Relaxed structures: WMo6C7

Biaxial strain was applied to WMo6C7 in the (11-20) plane. Positive strain is tensile. The atoms and the rest of the lattice relaxed, so that the only stress is the imposed one.

WMo6C7 (P-6m2), -1.6% biaxial strain in the (11-20) plane, relaxed in r2SCAN (VASP):
{"group": "Amm2", "cell": {"a": 19.456, "b": 2.945, "c": 4.967}, "sites": [["C", "2a", 0, 0, 0.3345], ["C", "4c", 0.1427, 0, 0.3345], ["C", "4c", 0.2854, 0, 0.3344], ["C", "4c", 0.4283, 0, 0.3342], ["Mo", "4c", 0.0713, 0, 0.9989], ["Mo", "4c", 0.214, 0, 0.999], ["Mo", "4c", 0.3567, 0, 0.999], ["W", "2b", 0.5, 0, 0.9989]]}

WMo6C7 (P-6m2), -1.6% biaxial strain in the (11-20) plane, relaxed in PBEsol (VASP):
{"group": "Amm2", "cell": {"a": 19.366, "b": 2.925, "c": 4.932}, "sites": [["C", "2a", 0, 0, 0.3346], ["C", "4c", 0.1426, 0, 0.3346], ["C", "4c", 0.2853, 0, 0.3345], ["C", "4c", 0.4281, 0, 0.3344], ["Mo", "4c", 0.0713, 0, 0.9988], ["Mo", "4c", 0.2139, 0, 0.9988], ["Mo", "4c", 0.3566, 0, 0.9989], ["W", "2b", 0.5, 0, 0.9988]]}

WMo6C7 (P-6m2), -0.8% biaxial strain in the (11-20) plane, relaxed in r2SCAN (VASP):
{"group": "Amm2", "cell": {"a": 19.614, "b": 2.93, "c": 5.008}, "sites": [["C", "2a", 0, 0, 0.3339], ["C", "4c", 0.1427, 0, 0.3339], ["C", "4c", 0.2854, 0, 0.3338], ["C", "4c", 0.4283, 0, 0.3337], ["Mo", "4c", 0.0713, 0, 0.9995], ["Mo", "4c", 0.214, 0, 0.9995], ["Mo", "4c", 0.3567, 0, 0.9995], ["W", "2b", 0.5, 0, 0.9995]]}

WMo6C7 (P-6m2), -0.8% biaxial strain in the (11-20) plane, relaxed in PBEsol (VASP):
{"group": "Amm2", "cell": {"a": 19.523, "b": 2.909, "c": 4.972}, "sites": [["C", "2a", 0, 0, 0.334], ["C", "4c", 0.1426, 0, 0.334], ["C", "4c", 0.2853, 0, 0.3339], ["C", "4c", 0.4281, 0, 0.3338], ["Mo", "4c", 0.0713, 0, 0.9994], ["Mo", "4c", 0.214, 0, 0.9994], ["Mo", "4c", 0.3566, 0, 0.9995], ["W", "2b", 0.5, 0, 0.9994]]}

WMo6C7 (P-6m2), +0.8% biaxial strain in the (11-20) plane, relaxed in r2SCAN (VASP):
{"group": "Amm2", "cell": {"a": 19.931, "b": 2.901, "c": 5.089}, "sites": [["C", "2a", 0, 0, 0.6671], ["C", "4c", 0.1427, 0, 0.667], ["C", "4c", 0.2855, 0, 0.667], ["C", "4c", 0.4284, 0, 0.667], ["Mo", "4c", 0.0714, 0, 0.9996], ["Mo", "4c", 0.2141, 0, 0.9997], ["Mo", "4c", 0.3568, 0, 0.9996], ["W", "2b", 0.5, 0, 0.9996]]}

WMo6C7 (P-6m2), +0.8% biaxial strain in the (11-20) plane, relaxed in PBEsol (VASP):
{"group": "Amm2", "cell": {"a": 19.838, "b": 2.88, "c": 5.053}, "sites": [["C", "2a", 0, 0, 0.6672], ["C", "4c", 0.1427, 0, 0.6672], ["C", "4c", 0.2854, 0, 0.6671], ["C", "4c", 0.4282, 0, 0.6671], ["Mo", "4c", 0.0713, 0, 0.9995], ["Mo", "4c", 0.214, 0, 0.9996], ["Mo", "4c", 0.3567, 0, 0.9995], ["W", "2b", 0.5, 0, 0.9995]]}

WMo6C7 (P-6m2), +1.6% biaxial strain in the (11-20) plane, relaxed in r2SCAN (VASP):
{"group": "Amm2", "cell": {"a": 20.089, "b": 2.889, "c": 5.129}, "sites": [["C", "2a", 0, 0, 0.6673], ["C", "4c", 0.1428, 0, 0.6673], ["C", "4c", 0.2855, 0, 0.6673], ["C", "4c", 0.4285, 0, 0.6671], ["Mo", "4c", 0.0714, 0, 0.9995], ["Mo", "4c", 0.2141, 0, 0.9994], ["Mo", "4c", 0.3568, 0, 0.9994], ["W", "2b", 0.5, 0, 0.9993]]}

WMo6C7 (P-6m2), +1.6% biaxial strain in the (11-20) plane, relaxed in PBEsol (VASP):
{"group": "Amm2", "cell": {"a": 19.995, "b": 2.867, "c": 5.093}, "sites": [["C", "2a", 0, 0, 0.6675], ["C", "4c", 0.1427, 0, 0.6675], ["C", "4c", 0.2854, 0, 0.6675], ["C", "4c", 0.4283, 0, 0.6674], ["Mo", "4c", 0.0713, 0, 0.9992], ["Mo", "4c", 0.214, 0, 0.9992], ["Mo", "4c", 0.3567, 0, 0.9992], ["W", "2b", 0.5, 0, 0.9991]]}

WMo6C7 (P-6m2), +1.6% biaxial strain in the (11-20) plane, other dimensions held, relaxed in r2SCAN (VASP):
{"group": "Amm2", "cell": {"a": 20.089, "b": 2.915, "c": 5.129}, "sites": [["C", "2a", 0, 0, 0.6671], ["C", "4c", 0.1428, 0, 0.6671], ["C", "4c", 0.2856, 0, 0.6671], ["C", "4c", 0.4285, 0, 0.667], ["Mo", "4c", 0.0714, 0, 0.9997], ["Mo", "4c", 0.2141, 0, 0.9996], ["Mo", "4c", 0.3568, 0, 0.9996], ["W", "2b", 0.5, 0, 0.9996]]}

WMo6C7 (P-6m2), +1.6% biaxial strain in the (11-20) plane, other dimensions held, relaxed in PBEsol (VASP):
{"group": "Amm2", "cell": {"a": 19.995, "b": 2.894, "c": 5.093}, "sites": [["C", "2a", 0, 0, 0.6672], ["C", "4c", 0.1427, 0, 0.6672], ["C", "4c", 0.2854, 0, 0.6672], ["C", "4c", 0.4283, 0, 0.6671], ["Mo", "4c", 0.0714, 0, 0.9995], ["Mo", "4c", 0.2141, 0, 0.9995], ["Mo", "4c", 0.3567, 0, 0.9995], ["W", "2b", 0.5, 0, 0.9994]]}
